Orthorhombic AgSbS2 from first principles

The starting structure is that of PtS (P4_2/mmc), with Pt replaced by equal parts of Ag and Sb in one ordered arrangement.

Method
The geometry is from PBEsol (VASP, 450 eV cutoff) under symmetry constraints. Values from the machine-learned potential PET-OMat-S follow a separate relaxation.

Computing times, on virtual CPUs of a shared server
Method | k-points | One run
PBEsol (VASP) | 10×9×5 | 55 s on 1 CPU
r2SCAN+D4 (VASP) | 10×9×5 | 3.6 min on 1 CPU
PET-OMat-S | n/a | under 1 s on 1 CPU
One run is the wall time to compute the 4-atom cell from scratch, at fixed geometry with those k-points, plus any analysis of its bands, orbitals and charges, which differs between methods.

A machine-learned potential finds that this structure, once disturbed, distorts and gains at least 20 meV per atom. The density of states is a broadened average over interpolated bands, and can be 20% or more from the value at the Fermi level itself. The formation energy's elemental references include the S8 molecule. The Fermi velocity is from interpolated bands, which at times puts it 10 to 20% too low.

Structure
The crystal is orthorhombic (Pmmm). Its primitive cell in POSCAR format:
AgSbS2
1.0
-3.5083 0 0
0 -3.7541 0
0 0 7.2064
S Ag Sb
2 1 1
Direct
0 0 0.7331
0 0 0.2669
0.5 0 0.5
0 0.5 0

Stability
At 0 K, PBEsol finds no imaginary vibration at the zone centre, though PET-OMat-S finds almost no stiffness against one strain.

Properties
Property | PBEsol | PET-OMat-S
Formation energy (eV/atom) | −0.038 | −0.025
Volume per atom (Å³) | 23.73 | 25.20
Density of states at E_F (states/eV per atom) | 0.51 | n/a
Highest phonon at Γ (cm⁻¹) | 285 | 254
Mean Fermi velocity (10⁵ m/s) | 5.5 | n/a

It has no band gap in PBEsol, and the states at the Fermi level are mainly S p and Ag d.

Experiment
A sample of this composition has been made, with a cell that fits Fm-3m (Razmara et al., 2011).